Relaxed structures: HfTa2WSi2

In HfTa2WSi2, one Si atom in 12 was replaced by Al or Ge. All runs used one cell of 36 atoms, in which the atoms and the lattice relaxed.

HfTa2WSi2 (Fmm2), relaxed in HSE12s:
{"group": "Fmm2", "cell": {"a": 5.059, "b": 8.748, "c": 8.719}, "sites": [["Hf", "4a", 0, 0, 0.8426], ["Si", "8b", 0.25, 0.25, 0.2461], ["Ta", "8c", 0, 0.164, 0.4967], ["W", "4a", 0, 0, 0.1718]]}

Al substituting for Si in HfTa2WSi2 (Fmm2), 1 in 12, relaxed in r2SCAN:
36
Lattice="0 0 -8.7522 -0.0036 8.7688 0 7.5993 -0.0031 -4.3761" pbc="T T T"
Ta 7.591 5.814 -13.095
Hf 7.59 8.751 -11.774
Si 3.813 2.186 -10.903
Si 6.349 2.196 -10.901
Si 3.792 6.574 -10.909
Si 6.32 6.584 -10.912
W 7.582 4.429 -10.235
W 5.064 8.764 -10.245
Ta 2.539 1.418 -8.75
Ta 7.576 1.414 -8.688
Ta 5.06 2.951 -8.721
Ta 5.07 5.813 -8.731
Ta 2.536 7.335 -8.719
Hf 2.537 4.398 -7.398
Hf 7.596 4.376 -7.382
Hf 5.061 8.764 -7.38
Al 1.266 2.192 -6.51
Si 3.781 2.184 -6.525
Si 6.318 2.194 -6.527
Si 1.264 6.576 -6.539
Si 3.807 6.565 -6.536
Si 6.335 6.575 -6.533
W 7.595 0.009 -5.877
W 5.063 4.385 -5.869
W 2.545 8.72 -5.859
Ta 7.592 2.963 -4.374
Ta 2.527 5.816 -4.358
Ta 0.001 7.336 -4.358
Ta 5.057 7.336 -4.355
Ta 5.07 1.429 -4.345
Ta 2.555 2.966 -4.312
Hf 2.535 0.004 -3.006
Hf 5.066 4.385 -3.004
Si 1.266 2.192 -2.155
Si 1.264 6.576 -2.152
W 2.535 4.371 -1.501

Al substituting for Si in HfTa2WSi2 (Fmm2), 1 in 12, relaxed in PBEsol:
36
Lattice="0 0 -8.7058 -0.0042 8.7189 0 7.5837 -0.0037 -4.3529" pbc="T T T"
Ta 7.575 5.775 -13.026
Hf 7.574 8.701 -11.717
Si 3.784 6.537 -10.852
Si 6.307 6.546 -10.854
Si 3.805 2.174 -10.843
Si 6.337 2.183 -10.842
W 7.566 4.401 -10.179
W 5.054 8.714 -10.189
Ta 2.534 1.404 -8.701
Ta 5.051 2.938 -8.673
Ta 5.058 5.775 -8.684
Ta 2.53 7.298 -8.673
Ta 7.561 1.401 -8.641
Hf 2.532 4.373 -7.364
Hf 7.579 4.35 -7.347
Hf 5.049 8.714 -7.346
Al 1.263 2.179 -6.476
Si 3.773 2.172 -6.489
Si 6.305 2.18 -6.49
Si 1.261 6.539 -6.504
Si 3.798 6.528 -6.501
Si 6.321 6.536 -6.499
W 7.58 0.006 -5.844
W 5.052 4.359 -5.836
W 2.539 8.673 -5.826
Ta 5.058 1.416 -4.32
Ta 2.548 2.954 -4.288
Ta 7.576 2.95 -4.348
Ta 2.522 5.778 -4.335
Ta 0 7.3 -4.335
Ta 5.048 7.299 -4.331
Hf 2.53 0.005 -2.994
Hf 5.056 4.36 -2.993
Si 1.263 2.179 -2.142
Si 1.261 6.539 -2.142
W 2.529 4.349 -1.491

Al substituting for Si in HfTa2WSi2 (Fmm2), 1 in 12, relaxed in HSE06:
36
Lattice="0 0 -8.747 -0.0036 8.7686 0 7.6028 -0.0031 -4.3735" pbc="T T T"
Ta 7.597 2.954 -13.116
Ta 7.594 5.819 -13.087
Hf 7.594 8.754 -11.76
Si 3.815 2.184 -10.895
Si 6.354 2.197 -10.893
Si 3.794 6.574 -10.904
Si 6.323 6.586 -10.909
W 7.585 4.434 -10.237
W 5.067 8.763 -10.245
Ta 2.538 1.426 -8.743
Ta 7.579 1.42 -8.68
Ta 5.062 2.944 -8.714
Ta 5.073 5.819 -8.728
Ta 2.537 7.33 -8.714
Hf 2.537 4.395 -7.386
Hf 7.599 4.375 -7.371
Hf 5.063 8.764 -7.369
Al 1.266 2.192 -6.503
Si 3.782 2.183 -6.519
Si 6.321 2.196 -6.522
Si 1.264 6.576 -6.538
Si 3.808 6.563 -6.536
Si 6.337 6.575 -6.531
W 7.598 0.01 -5.881
W 5.065 4.386 -5.872
W 2.546 8.715 -5.863
Ta 2.528 5.823 -4.356
Ta 0.001 7.329 -4.356
Ta 5.058 7.33 -4.354
Ta 5.073 1.436 -4.341
Ta 2.556 2.96 -4.306
Hf 2.536 0.005 -2.998
Hf 5.069 4.385 -2.996
Si 1.266 2.192 -2.154
Si 1.264 6.576 -2.152
W 2.537 4.37 -1.508

Al substituting for Si in HfTa2WSi2 (Fmm2), 1 in 12, relaxed in HSE12s:
36
Lattice="0 0 -8.7413 -0.0035 8.7655 0 7.5938 -0.0031 -4.3706" pbc="T T T"
Ta 7.588 2.953 -13.108
Ta 7.585 5.817 -13.078
Hf 7.585 8.751 -11.752
Si 3.811 2.183 -10.888
Si 6.346 2.196 -10.885
Si 3.79 6.572 -10.897
Si 6.316 6.584 -10.902
W 7.576 4.434 -10.23
W 5.06 8.759 -10.239
Ta 2.535 1.425 -8.737
Ta 7.569 1.42 -8.674
Ta 5.056 2.943 -8.709
Ta 5.068 5.817 -8.722
Ta 2.535 7.327 -8.708
Hf 2.534 4.393 -7.381
Hf 7.591 4.374 -7.366
Hf 5.057 8.761 -7.364
Al 1.265 2.191 -6.498
Si 3.777 2.182 -6.514
Si 6.313 2.195 -6.517
Si 1.263 6.574 -6.533
Si 3.804 6.56 -6.532
Si 6.33 6.573 -6.526
W 7.589 0.011 -5.878
W 5.059 4.385 -5.868
W 2.544 8.71 -5.86
Ta 2.524 5.821 -4.354
Ta 0.002 7.327 -4.354
Ta 5.052 7.327 -4.352
Ta 5.067 1.436 -4.338
Ta 2.554 2.959 -4.303
Hf 2.533 0.005 -2.996
Hf 5.063 4.383 -2.994
Si 1.265 2.191 -2.152
Si 1.263 6.574 -2.15
W 2.535 4.368 -1.507

Ge substituting for Si in HfTa2WSi2 (Fmm2), 1 in 12, relaxed in r2SCAN:
36
Lattice="0 0 -8.7346 -0.001 8.7563 0 7.6138 -0.0009 -4.3673" pbc="T T T"
Ta 7.596 2.955 -13.09
Ta 7.612 5.805 -13.071
Hf 7.603 8.746 -11.738
Si 3.807 2.189 -10.882
Si 6.317 2.193 -10.878
Si 3.801 6.567 -10.886
Si 6.337 6.574 -10.891
W 7.589 4.414 -10.224
W 5.073 8.754 -10.229
Ta 2.556 1.422 -8.723
Ta 7.599 1.426 -8.684
Ta 5.07 2.948 -8.702
Ta 5.081 5.809 -8.712
Ta 2.538 7.328 -8.704
Hf 2.548 4.387 -7.37
Hf 5.078 8.752 -7.365
Ge 1.269 2.189 -6.511
Si 3.834 2.184 -6.511
Si 6.344 2.188 -6.515
Si 1.268 6.567 -6.522
Si 3.813 6.559 -6.524
Si 6.349 6.566 -6.519
W 5.077 4.38 -5.861
W 2.561 8.719 -5.857
Ta 5.081 1.429 -4.334
Ta 2.552 2.951 -4.317
Ta 2.536 5.807 -4.346
Ta 0 7.327 -4.346
Ta 5.07 7.325 -4.345
Hf 2.538 0.003 -2.999
Hf -0.001 4.374 -2.999
Hf 5.072 4.382 -2.998
Si 1.268 6.567 -2.151
Si 1.269 2.189 -2.145
W 0 0.002 -1.494
W 2.538 4.376 -1.494

Ge substituting for Si in HfTa2WSi2 (Fmm2), 1 in 12, relaxed in PBEsol:
36
Lattice="0 0 -8.6894 -0.001 8.7065 0 7.5963 -0.0008 -4.3447" pbc="T T T"
Ta 7.578 2.943 -13.021
Ta 7.594 5.768 -13.003
Hf 7.585 8.697 -11.681
Si 3.798 2.177 -10.826
Si 6.304 2.18 -10.822
Si 3.793 6.53 -10.828
Si 6.322 6.536 -10.833
W 7.572 4.385 -10.169
W 5.06 8.705 -10.173
Ta 2.55 1.41 -8.677
Ta 5.059 2.937 -8.657
Ta 5.069 5.771 -8.665
Ta 2.532 7.291 -8.658
Ta 7.582 1.413 -8.641
Hf 2.542 4.362 -7.337
Hf 5.067 8.702 -7.332
Ge 1.266 2.176 -6.478
Si 3.824 2.172 -6.477
Si 6.33 2.175 -6.482
Si 1.265 6.53 -6.487
Si 3.805 6.522 -6.489
Si 6.334 6.528 -6.484
W 5.067 4.354 -5.828
W 2.555 8.673 -5.825
Ta 5.069 1.416 -4.312
Ta 2.546 2.939 -4.296
Ta 2.531 5.77 -4.322
Ta 0 7.29 -4.322
Ta 5.058 7.288 -4.321
Hf 2.532 0.003 -2.989
Hf 0 4.35 -2.989
Hf 5.06 4.357 -2.987
Si 1.266 2.176 -2.134
Si 1.265 6.53 -2.139
W 0 0.001 -1.483
W 2.531 4.352 -1.483

Ge substituting for Si in HfTa2WSi2 (Fmm2), 1 in 12, relaxed in HSE06:
36
Lattice="0 0 -8.7317 -0.0003 8.7579 0 7.6124 -0.0003 -4.3659" pbc="T T T"
Ta 7.595 2.949 -13.083
Ta 7.611 5.813 -13.068
Hf 7.602 8.749 -11.729
Si 3.807 2.189 -10.878
Si 6.318 2.194 -10.873
Si 3.802 6.569 -10.884
Si 6.337 6.575 -10.89
W 7.59 4.416 -10.226
W 5.074 8.755 -10.232
Ta 2.555 1.429 -8.717
Ta 7.599 1.433 -8.679
Ta 5.069 2.942 -8.697
Ta 5.08 5.816 -8.71
Ta 2.538 7.324 -8.702
Hf 2.547 4.387 -7.363
Hf 5.077 8.754 -7.357
Ge 1.269 2.189 -6.507
Si 3.832 2.184 -6.507
Si 6.343 2.189 -6.512
Si 1.268 6.568 -6.522
Si 3.812 6.561 -6.524
Si 6.347 6.568 -6.518
W 7.611 0.001 -5.867
W 5.075 4.382 -5.866
W 2.559 8.72 -5.861
Ta 5.081 1.436 -4.331
Ta 2.551 2.946 -4.313
Ta 2.537 5.815 -4.345
Ta 0 7.321 -4.345
Ta 5.069 7.321 -4.344
Hf 2.538 0.004 -2.991
Hf -0.001 4.375 -2.991
Hf 5.073 4.382 -2.992
Si 1.268 6.568 -2.152
Si 1.269 2.189 -2.142
W 2.539 4.378 -1.501

Ge substituting for Si in HfTa2WSi2 (Fmm2), 1 in 12, relaxed in HSE12s:
36
Lattice="0 0 -8.7261 -0.0006 8.7537 0 7.6041 -0.0005 -4.3631" pbc="T T T"
Ta 7.587 2.947 -13.075
Ta 7.602 5.81 -13.059
Hf 7.594 8.745 -11.721
Si 3.803 2.188 -10.871
Si 6.311 2.193 -10.866
Si 3.798 6.565 -10.877
Si 6.33 6.572 -10.882
W 7.582 4.414 -10.22
W 5.068 8.75 -10.225
Ta 2.552 1.429 -8.712
Ta 7.59 1.432 -8.673
Ta 5.063 2.941 -8.691
Ta 5.075 5.813 -8.705
Ta 2.536 7.32 -8.696
Hf 2.544 4.385 -7.358
Hf 5.071 8.75 -7.352
Ge 1.267 2.188 -6.502
Si 3.827 2.183 -6.503
Si 6.336 2.188 -6.508
Si 1.267 6.565 -6.518
Si 3.808 6.558 -6.519
Si 6.34 6.564 -6.514
W 7.603 0.001 -5.864
W 5.069 4.38 -5.862
W 2.556 8.716 -5.857
Ta 5.075 1.436 -4.328
Ta 2.548 2.944 -4.31
Ta 2.533 5.813 -4.342
Ta 0 7.318 -4.342
Ta 5.063 7.317 -4.342
Hf 2.535 0.004 -2.989
Hf -0.001 4.372 -2.989
Hf 5.067 4.38 -2.989
Si 1.267 6.565 -2.15
Si 1.267 2.188 -2.141
W 2.536 4.375 -1.501
